Relaxed structures: Ti3TaN

One point defect at a time was put into Ti3TaN: N vacancy; Ti vacancy; Ta vacancy. The perfect cell has 40 atoms. Its lattice was held, and the atoms relaxed.

Ti3TaN (Pm-3m), relaxed in r2SCAN+D3(BJ):
{"group": "Pm-3m", "cell": {"a": 4.141}, "sites": [["N", "1b", 0.5, 0.5, 0.5], ["Ta", "1a", 0, 0, 0], ["Ti", "3c", 0, 0.5, 0.5]]}

A neutral N vacancy in Ti3TaN (Pm-3m), 40-atom cell, relaxed in r2SCAN:
{"group": "Pm-3m", "cell": {"a": 8.327}, "sites": [["N", "1b", 0.5, 0.5, 0.5], ["N", "3c", 0, 0.5, 0.5], ["N", "3d", 0, 0, 0.5], ["Ta", "8g", 0.2469, 0.2469, 0.2469], ["Ti", "6e", 0, 0, 0.2526], ["Ti", "6f", 0.2489, 0.5, 0.5], ["Ti", "12h", 0, 0.2501, 0.5]]}

A neutral N vacancy in Ti3TaN (Pm-3m), 40-atom cell, relaxed in PBEsol:
{"group": "Pm-3m", "cell": {"a": 8.257}, "sites": [["N", "1b", 0.5, 0.5, 0.5], ["N", "3c", 0, 0.5, 0.5], ["N", "3d", 0, 0, 0.5], ["Ta", "8g", 0.2468, 0.2468, 0.2468], ["Ti", "6e", 0, 0, 0.2522], ["Ti", "6f", 0.249, 0.5, 0.5], ["Ti", "12h", 0, 0.2502, 0.5]]}

A neutral N vacancy in Ti3TaN (Pm-3m), 40-atom cell, relaxed in r2SCAN+D3(BJ):
{"group": "Pm-3m", "cell": {"a": 8.282}, "sites": [["N", "1b", 0.5, 0.5, 0.5], ["N", "3c", 0, 0.5, 0.5], ["N", "3d", 0, 0, 0.5], ["Ta", "8g", 0.2469, 0.2469, 0.2469], ["Ti", "6e", 0, 0, 0.2519], ["Ti", "6f", 0.249, 0.5, 0.5], ["Ti", "12h", 0, 0.2501, 0.5]]}

A neutral Ti vacancy in Ti3TaN (Pm-3m), 40-atom cell, relaxed in r2SCAN:
{"group": "P4/mmm", "cell": {"a": 8.327, "c": 8.327}, "sites": [["N", "2g", 0, 0, 0.2492], ["N", "2h", 0.5, 0.5, 0.2515], ["N", "4i", 0, 0.5, 0.2497], ["Ta", "4j", 0.2525, 0.2525, 0], ["Ta", "4k", 0.249, 0.249, 0.5], ["Ti", "1b", 0, 0, 0.5], ["Ti", "1c", 0.5, 0.5, 0], ["Ti", "1d", 0.5, 0.5, 0.5], ["Ti", "2e", 0, 0.5, 0.5], ["Ti", "2f", 0, 0.5, 0], ["Ti", "8s", 0, 0.2471, 0.2441], ["Ti", "8t", 0.2491, 0.5, 0.2486]]}

A neutral Ti vacancy in Ti3TaN (Pm-3m), 40-atom cell, relaxed in PBEsol:
{"group": "P4/mmm", "cell": {"a": 8.257, "c": 8.257}, "sites": [["N", "2g", 0, 0, 0.2467], ["N", "2h", 0.5, 0.5, 0.2516], ["N", "4i", 0, 0.5, 0.2498], ["Ta", "4j", 0.2523, 0.2523, 0], ["Ta", "4k", 0.2484, 0.2484, 0.5], ["Ti", "1b", 0, 0, 0.5], ["Ti", "1c", 0.5, 0.5, 0], ["Ti", "1d", 0.5, 0.5, 0.5], ["Ti", "2e", 0, 0.5, 0.5], ["Ti", "2f", 0, 0.5, 0], ["Ti", "8s", 0, 0.2468, 0.243], ["Ti", "8t", 0.2491, 0.5, 0.2487]]}

A neutral Ti vacancy in Ti3TaN (Pm-3m), 40-atom cell, relaxed in r2SCAN+D3(BJ):
{"group": "P4/mmm", "cell": {"a": 8.282, "c": 8.282}, "sites": [["N", "2g", 0, 0, 0.2482], ["N", "2h", 0.5, 0.5, 0.2515], ["N", "4i", 0, 0.5, 0.2497], ["Ta", "4j", 0.2521, 0.2521, 0], ["Ta", "4k", 0.2488, 0.2488, 0.5], ["Ti", "1b", 0, 0, 0.5], ["Ti", "1c", 0.5, 0.5, 0], ["Ti", "1d", 0.5, 0.5, 0.5], ["Ti", "2e", 0, 0.5, 0.5], ["Ti", "2f", 0, 0.5, 0], ["Ti", "8s", 0, 0.2471, 0.2437], ["Ti", "8t", 0.2491, 0.5, 0.2486]]}

A neutral Ta vacancy in Ti3TaN (Pm-3m), 40-atom cell, relaxed in r2SCAN:
{"group": "Pm-3m", "cell": {"a": 8.327}, "sites": [["N", "8g", 0.2466, 0.2466, 0.2466], ["Ta", "1b", 0.5, 0.5, 0.5], ["Ta", "3c", 0, 0.5, 0.5], ["Ta", "3d", 0, 0, 0.5], ["Ti", "12i", 0, 0.2541, 0.2541], ["Ti", "12j", 0.2514, 0.2514, 0.5]]}

A neutral Ta vacancy in Ti3TaN (Pm-3m), 40-atom cell, relaxed in PBEsol:
{"group": "Pm-3m", "cell": {"a": 8.257}, "sites": [["N", "8g", 0.2471, 0.2471, 0.2471], ["Ta", "1b", 0.5, 0.5, 0.5], ["Ta", "3c", 0, 0.5, 0.5], ["Ta", "3d", 0, 0, 0.5], ["Ti", "12i", 0, 0.2534, 0.2534], ["Ti", "12j", 0.2515, 0.2515, 0.5]]}

A neutral Ta vacancy in Ti3TaN (Pm-3m), 40-atom cell, relaxed in r2SCAN+D3(BJ):
{"group": "Pm-3m", "cell": {"a": 8.282}, "sites": [["N", "8g", 0.2466, 0.2466, 0.2466], ["Ta", "1b", 0.5, 0.5, 0.5], ["Ta", "3c", 0, 0.5, 0.5], ["Ta", "3d", 0, 0, 0.5], ["Ti", "12i", 0, 0.2535, 0.2535], ["Ti", "12j", 0.2512, 0.2512, 0.5]]}
